Relaxed structures: GeY2Sb2Te7

Biaxial strain was applied to GeY2Sb2Te7 in the (0001) plane. Positive strain is tensile. Indices refer to the conventional cell of the ordered crystal (P3m1). The atoms and the rest of the lattice relaxed, so that the only stress is the imposed one.

GeY2Sb2Te7 (P3m1), -3% biaxial strain in the (0001) plane, relaxed in rev-vdW-DF2 (VASP):
{"group": "P3m1", "cell": {"a": 4.169, "c": 24.555}, "sites": [["Ge", "1a", 0, 0, 0.4969], ["Sb", "1b", "1/3", "2/3", 0.9142], ["Sb", "1c", "2/3", "1/3", 0.3422], ["Te", "1a", 0, 0, 0.0036], ["Te", "1a", 0, 0, 0.2717], ["Te", "1a", 0, 0, 0.7272], ["Te", "1b", "1/3", "2/3", 0.1555], ["Te", "1b", "1/3", "2/3", 0.4308], ["Te", "1c", "2/3", "1/3", 0.5745], ["Te", "1c", "2/3", "1/3", 0.8438], ["Y", "1b", "1/3", "2/3", 0.6557], ["Y", "1c", "2/3", "1/3", 0.0839]]}

GeY2Sb2Te7 (P3m1), -1.5% biaxial strain in the (0001) plane, relaxed in rev-vdW-DF2 (VASP):
{"group": "P3m1", "cell": {"a": 4.233, "c": 24.288}, "sites": [["Ge", "1a", 0, 0, 0.4966], ["Sb", "1b", "1/3", "2/3", 0.9142], ["Sb", "1c", "2/3", "1/3", 0.3425], ["Te", "1a", 0, 0, 0.0038], ["Te", "1a", 0, 0, 0.2724], ["Te", "1a", 0, 0, 0.7265], ["Te", "1b", "1/3", "2/3", 0.1549], ["Te", "1b", "1/3", "2/3", 0.4308], ["Te", "1c", "2/3", "1/3", 0.5746], ["Te", "1c", "2/3", "1/3", 0.8443], ["Y", "1b", "1/3", "2/3", 0.6555], ["Y", "1c", "2/3", "1/3", 0.0839]]}

GeY2Sb2Te7 (P3m1), +1.5% biaxial strain in the (0001) plane, relaxed in rev-vdW-DF2 (VASP):
{"group": "P3m1", "cell": {"a": 4.362, "c": 23.72}, "sites": [["Ge", "1a", 0, 0, 0.4961], ["Sb", "1b", "1/3", "2/3", 0.9141], ["Sb", "1c", "2/3", "1/3", 0.3429], ["Te", "1a", 0, 0, 0.0041], ["Te", "1a", 0, 0, 0.2735], ["Te", "1a", 0, 0, 0.7251], ["Te", "1b", "1/3", "2/3", 0.1538], ["Te", "1b", "1/3", "2/3", 0.4309], ["Te", "1c", "2/3", "1/3", 0.5748], ["Te", "1c", "2/3", "1/3", 0.8451], ["Y", "1b", "1/3", "2/3", 0.6554], ["Y", "1c", "2/3", "1/3", 0.084]]}

GeY2Sb2Te7 (P3m1), +3% biaxial strain in the (0001) plane, relaxed in rev-vdW-DF2 (VASP):
{"group": "P3m1", "cell": {"a": 4.427, "c": 23.426}, "sites": [["Ge", "1a", 0, 0, 0.4959], ["Sb", "1b", "1/3", "2/3", 0.9141], ["Sb", "1c", "2/3", "1/3", 0.343], ["Te", "1a", 0, 0, 0.0043], ["Te", "1a", 0, 0, 0.274], ["Te", "1a", 0, 0, 0.7245], ["Te", "1b", "1/3", "2/3", 0.1532], ["Te", "1b", "1/3", "2/3", 0.431], ["Te", "1c", "2/3", "1/3", 0.575], ["Te", "1c", "2/3", "1/3", 0.8456], ["Y", "1b", "1/3", "2/3", 0.6555], ["Y", "1c", "2/3", "1/3", 0.0841]]}

GeY2Sb2Te7 (P3m1), +3% biaxial strain in the (0001) plane, other dimensions held, relaxed in rev-vdW-DF2 (VASP):
{"group": "P3m1", "cell": {"a": 4.427, "c": 24.011}, "sites": [["Ge", "1a", 0, 0, 0.4962], ["Sb", "1b", "1/3", "2/3", 0.9155], ["Sb", "1c", "2/3", "1/3", 0.345], ["Te", "1a", 0, 0, 0.0039], ["Te", "1a", 0, 0, 0.277], ["Te", "1a", 0, 0, 0.7213], ["Te", "1b", "1/3", "2/3", 0.1507], ["Te", "1b", "1/3", "2/3", 0.4316], ["Te", "1c", "2/3", "1/3", 0.5738], ["Te", "1c", "2/3", "1/3", 0.848], ["Y", "1b", "1/3", "2/3", 0.6539], ["Y", "1c", "2/3", "1/3", 0.0833]]}
